Relaxed structures: Ga2Al2N3As

One point defect at a time was put into Ga2Al2N3As: N vacancy (site 1 of 3); Al vacancy (3-fold site). The perfect cell has 32 atoms. Its lattice was held, and the atoms relaxed.

Ga2Al2N3As (Pm), relaxed in PBEsol (VASP):
{"group": "Pm", "cell": {"a": 5.45, "b": 3.333, "c": 5.832, "beta": 90.61}, "sites": [["Al", "1a", 0.0737, 0, 0.3325], ["Al", "1b", 0.9816, 0.5, 0.8337], ["As", "1a", 0.636, 0, 0.342], ["Ga", "1a", 0.4736, 0, 0.7059], ["Ga", "1b", 0.4705, 0.5, 0.1233], ["N", "1a", 0.1081, 0, 0.6815], ["N", "1b", 0.1141, 0.5, 0.1521], ["N", "1b", 0.6224, 0.5, 0.829]]}

A neutral N vacancy (site 1 of 3) in Ga2Al2N3As (Pm), 32-atom cell, relaxed in PBEsol (VASP):
31
Lattice="-5.4189 0 -5.8034 5.4809 0 -5.8607 5.4499 -6.6667 -0.0287" pbc="T T T"
N 0.713 -1.697 -10.734
As 3.595 -3.249 -9.656
Al 0.506 -0.226 -9.427
N 0.631 -3.289 -7.84
N 6.177 -3.245 -7.551
Ga 2.717 -0.027 -7.612
Ga 2.671 -6.566 -7.497
Ga 2.671 -3.434 -7.497
N 0.728 -0.088 -7.522
Al -0.027 -5 -7.103
N 3.602 -5 -6.929
N 3.475 -1.677 -6.867
Al 5.465 -5 -6.818
N -1.975 -1.656 -6.839
Al 5.424 -1.629 -6.777
Al -0.026 -1.704 -6.748
Ga 8.192 -5 -5.165
Ga 2.621 -1.71 -5.156
Ga -2.829 -1.623 -5.128
Ga 1.248 -5 -4.987
N 6.234 -5 -4.978
N 0.682 -1.636 -4.902
As 3.332 -6.305 -4.058
As 3.332 -3.695 -4.058
Al 5.857 -6.635 -3.995
Al 5.857 -3.365 -3.995
As 3.564 -0.084 -3.824
Al 0.475 -3.107 -3.595
N 0.6 -0.045 -2.008
Ga 2.686 -3.306 -1.78
N 3.458 -5 -1.06

A neutral Al vacancy (3-fold site) in Ga2Al2N3As (Pm), 32-atom cell, relaxed in PBEsol (VASP) (doubtful: the result may have an error that comes from the set-up or the analysis):
31
Lattice="-5.4189 0 -5.8034 5.4809 0 -5.8607 5.4499 -6.6667 -0.0287" pbc="T T T"
As 3.507 -3.34 -9.695
As -1.184 0 -9.666
N 6.065 -3.385 -7.767
N 0.615 -3.282 -7.739
Ga -2.721 0 -7.688
Ga 2.453 0 -7.565
Ga 2.585 -3.314 -7.532
N 0.598 0 -7.269
Al -0.085 -4.955 -6.875
Al 5.365 -1.712 -6.904
N 3.394 -1.647 -6.856
N 3.415 -4.994 -6.839
N -2.035 -1.673 -6.81
Al 5.391 -5.004 -6.734
Al -0.059 -1.663 -6.706
Ga 2.402 -5.027 -5.209
N 6.034 -1.964 -5.174
Ga -3.048 -1.639 -5.181
Ga 8.074 -5.195 -5.124
N 0.584 -4.703 -5.146
Ga 2.624 -1.472 -5.095
N 6.149 -5.029 -4.859
N 0.699 -1.638 -4.83
Al 0.436 -3.318 -3.885
As 3.476 -3.326 -3.863
Al 5.886 -3.349 -3.914
Al 0.361 0 -3.86
As -2.047 0 -3.816
N 0.648 0 -1.915
Ga 2.554 -3.353 -1.7
N 3.363 -5.02 -1.024
